CaBeSi2N4 (I-4)

This crystal was derived from CaZnSi2N4 (I-4) by replacing Zn by Be.

r2SCAN: meta-GGA DFT (our DFT code), gave the structure
HSE06: hybrid DFT (our DFT code), at the r2SCAN geometry
PBEsol: plane-wave DFT (our DFT code), relaxed for itself
SevenNet-0: machine-learned potential, relaxed for itself

Computing times, on virtual CPUs of a shared AMD EPYC server
Method | k-points | One run
r2SCAN (our DFT code) | 7×7×7 | 30 s on 1 CPU
PBEsol (our DFT code) | 7×7×7 | 21 s on 1 CPU
r2SCAN+D4 (our DFT code) | 7×7×7 | 16 s on 1 CPU
HLE17 (VASP) | 7×7×7 | not given
HSE06 (our DFT code) | 4×4×4 | 28 s on 1 CPU
B3PW91 (VASP) | 4×4×4 | not given
SevenNet-0 | n/a | under 1 s on 1 CPU
One run is the wall time to compute the 8-atom cell from scratch, at fixed geometry with those k-points, plus any analysis of its bands, orbitals and charges, which differs between methods.

Tetragonal, I-4 (No. 82), with a = 4.668 Å, c = 7.589 Å
N 8g (0.190, 0.218, 0.356)
Si 2b (0, 0, 1/2), 2c (0, 1/2, 1/4)
Ca 2a (0, 0, 0)
Be 2d (1/2, 0, 1/4)

Ca has 4 N at 2.24 Å; Be has 4 N at 1.94 Å; Si has 4 N at 1.74 to 1.78 Å.

Band gap (eV): r2SCAN gives 3.65, HSE06 gives 4.40, PBEsol gives 3.08
Formation energy (eV/atom): r2SCAN gives −1.146, PBEsol gives −1.101, SevenNet-0 gives −1.045
Volume per atom (Å³): r2SCAN gives 10.33, PBEsol gives 10.26, SevenNet-0 gives 10.62
Mean static permittivity: r2SCAN gives 22.4, PBEsol gives 16.9
Bulk modulus (GPa): PBEsol gives 159
Harmonic-mean electron mass (m_e): r2SCAN gives 0.779, PBEsol gives 0.848
Harmonic-mean hole mass (m_e): r2SCAN gives 4.04, PBEsol gives 3.88
Long-wavelength refractive index: r2SCAN gives 2.18, PBEsol gives 2.28
Shear modulus (GPa): PBEsol gives 66
Debye temperature from elasticity (K): PBEsol gives 689
Highest TO phonon at Γ (cm⁻¹): r2SCAN gives 892, PBEsol gives 876, SevenNet-0 gives 847

In r2SCAN the gap is indirect; the valence edge is mainly N p; the conduction edge is mainly Si p, Be p and Ca d. The cohesive energies that follow leave out zero-point motion and spin-orbit coupling. Auxiliary-field quantum Monte Carlo (AFQMC, in our DFT code with VASP) gives a cohesive energy of 5.42 ± 0.07 eV/atom at the r2SCAN geometry, while PBEsol gives 5.81, r2SCAN gives 5.44, Hartree-Fock gives 3.33 and the RPA on Hartree-Fock's orbitals gives 5.03.

At 0 K, r2SCAN finds no imaginary vibration at the zone centre, though SevenNet-0 finds it unstable, with imaginary vibration at the zone centre (down to 128i cm⁻¹).